Monoclinic CrFeV2O8 from first principles

The starting structure is that of CrVO4 (C2/m), with the Cr on one of its sites replaced by Fe.

VASP relaxed the atoms and the lattice in PBE+U, with PBE PAW potentials (O, V_pv, Cr_pv, Fe_pv), a 520 eV cutoff, Gaussian smearing of 0.05 eV, U = 3.25 eV on V d, U = 3.7 eV on Cr d, U = 5.3 eV on Fe d and 4×4×4 k-points along the computed cell's own vectors. r2SCAN was run once at that geometry, with no U, from the same starting spins. Its potential for Cr has the 3p shell in the core. The spins are collinear and spin–orbit coupling is left out, so no moment has an orbital part. An atom's moment is the part within a sphere round it, so the atoms' moments needn't add up to the cell's. In a test, such moments on V to Ni lay typically 0.2 to 0.4 μB from measured ordered moments. In a test, a search of spin orders like the one below ended with antiparallel spins for three in four known antiferromagnets, and with parallel ones for seven in eight ferromagnets.

Computing times, on virtual CPUs of a shared Intel Xeon server
Method | k-points | Work | Runs | Total CPU time
PBE+U (VASP) | 4×4×4 | 1 cell of 24 atoms, relaxed | 6 | 3.8 h
r2SCAN (VASP) | 4×4×4 | 1 cell of 24 atoms, fixed geometry | 1 | 77 min
A total includes any relaxation, mostly from another method's geometry, and further runs for band edges, spin states, other properties or references, whose cells and meshes can differ.

The PBE+U formation energy is against the pure elements, each relaxed by the same method but with no U on V, Cr or Fe. It includes the fitted corrections of Wang et al. (2021) that the Materials Project uses: −0.687 eV for each O, −1.700 eV for each V, −1.999 eV for each Cr and −2.256 eV for each Fe. In a test on known compounds, such values lay typically 0.05 eV per atom from measured enthalpies, and over 0.18 in one case of ten. It doesn't show whether the crystal is stable against other compounds.

Property | Method and value
Net spin moment of the 24-atom cell | PBE+U gives 4.00 μB, r2SCAN gives 4.00 μB
Formation energy | PBE+U gives −2.203 eV/atom
Volume | PBE+U gives 12.57 Å³ per atom

In PBE+U the state given has antiparallel spins that don't cancel, and a gap at the computed k-points. Its spins started with sizes of 4 μB on Cr and 5 μB on Fe. The crystal was first relaxed from a start with parallel spins, and two other patterns of signs were then tried at that geometry. The lower lay 4 meV per atom of Cr or Fe below the first state, so it was relaxed in its turn and is the one given. The first had parallel spins, with a net moment of 16.00 μB for this cell. So small a difference leaves the true order open. The relaxation kept the symmetry of the atoms and their starting spins. Any distortions of under 0.02 Å were then averaged out.

The crystal is monoclinic (C2/m). Its 24-atom cell in POSCAR format:
CrFeV2O8
1.0
5.0184 -4.5411 0.0248
5.0184 4.5411 0.0248
-2.078 0 6.6108
O V Cr Fe
16 4 2 2
Direct
0.5232 0.2068 0.9757
0.7932 0.4768 0.0243
0.4768 0.7932 0.0243
0.2068 0.5232 0.9757
0.8023 0.1061 0.699
0.8939 0.1977 0.301
0.1977 0.8939 0.301
0.1061 0.8023 0.699
0.8587 0.8587 0.9574
0.1413 0.1413 0.0426
0.2075 0.2075 0.6423
0.7925 0.7925 0.3577
0.4977 0.7907 0.6092
0.5023 0.2093 0.3908
0.2093 0.5023 0.3908
0.7907 0.4977 0.6092
0.7268 0.7268 0.0992
0.2732 0.2732 0.9008
0.2517 0.7483 0.5
0.7483 0.2517 0.5
0.2027 0.2027 0.3579
0.7973 0.7973 0.6421
0.1851 0.8149 0
0.8149 0.1851 0

Spin moments in μB, in the same order of atoms:
PBE+U: 0.08 0.08 0.08 0.08 0.09 0.09 0.09 0.09 0.11 0.11 0.04 0.04 0.04 0.04 0.04 0.04 0.06 0.06 −0.07 −0.07 −2.88 −2.88 4.30 4.30
r2SCAN: 0.12 0.12 0.12 0.12 0.10 0.10 0.10 0.10 0.13 0.13 0.04 0.04 0.04 0.04 0.04 0.04 0.04 0.04 −0.10 −0.10 −2.79 −2.79 4.11 4.11